In13C2 (R-3m)

In13C2 was built from B13C2 (R-3m) by replacing B by In.

We optimised the atoms and lattice with plane-wave r2SCAN in our DFT code, keeping the symmetry. For comparison we relaxed it with the hybrid HSE06 (our DFT code) and PBEsol (our DFT code).

Computing times, on virtual CPUs of a shared AMD EPYC server
Method | k-points | One run
r2SCAN (our DFT code) | 6×6×6 | 69 s on 2 CPUs
r2SCAN (VASP) | 6×6×6 | not given
PBEsol (our DFT code) | 6×6×6 | 84 s on 1 CPU
r2SCAN (our DFT code, second run) | 6×6×6 | 85 s on 1 CPU
HSE06 (our DFT code) | 6×6×6 | 56 s on 16 CPUs
One run is the wall time to compute the 15-atom cell from scratch, at fixed geometry with those k-points, plus any analysis of its bands, orbitals and charges, which differs between methods.

The formation energy's elemental references include diamond-cubic C. HSE06 tends to make a metal's bands too wide and its moments too large, so a GGA is often nearer to measurement. The density of states is a broadened average over interpolated bands, and can be 20% or more from the value at the Fermi level itself.

The crystal is trigonal (R-3m). Its primitive cell in extended XYZ format, in Å:
15
Lattice="4.2553 2.4568 6.7987 -4.2553 2.4568 6.7987 0 -4.9136 6.7987" pbc="T T T"
In 0 0 0
In 1.502 -0.867 7.967
In -1.502 0.867 12.429
In 0 1.734 7.967
In 0 -1.734 12.429
In -1.502 -0.867 7.967
In 1.502 0.867 12.429
In -2.473 1.428 9.682
In 2.473 -1.428 10.714
In 0 -2.856 9.682
In 0 2.856 10.714
In 2.473 1.428 9.682
In -2.473 -1.428 10.714
C 0 0 2.104
C 0 0 18.292

At 0 K, PBEsol finds no imaginary vibration at the zone centre. In r2SCAN it is unstable against its elements.

Property | r2SCAN | HSE06 | PBEsol
Formation energy (eV/atom) | 0.320 | 0.394 | 0.441
Volume per atom (Å³) | 28.43 | 28.46 | 27.91
Bulk modulus (GPa) | n/a | n/a | 46
Density of states within 0.4 eV of E_F (states/eV per atom) | 0.32 | 0.29 | 0.33
Shear modulus (GPa) | n/a | n/a | 16
Debye temperature from elasticity (K) | n/a | n/a | 180

It has no band gap in r2SCAN, and the states at the Fermi level are mainly In p. It has none in HSE06 either. BEEF-vdW in the program VASP disagrees on the volume per atom, giving 30.80 Å³.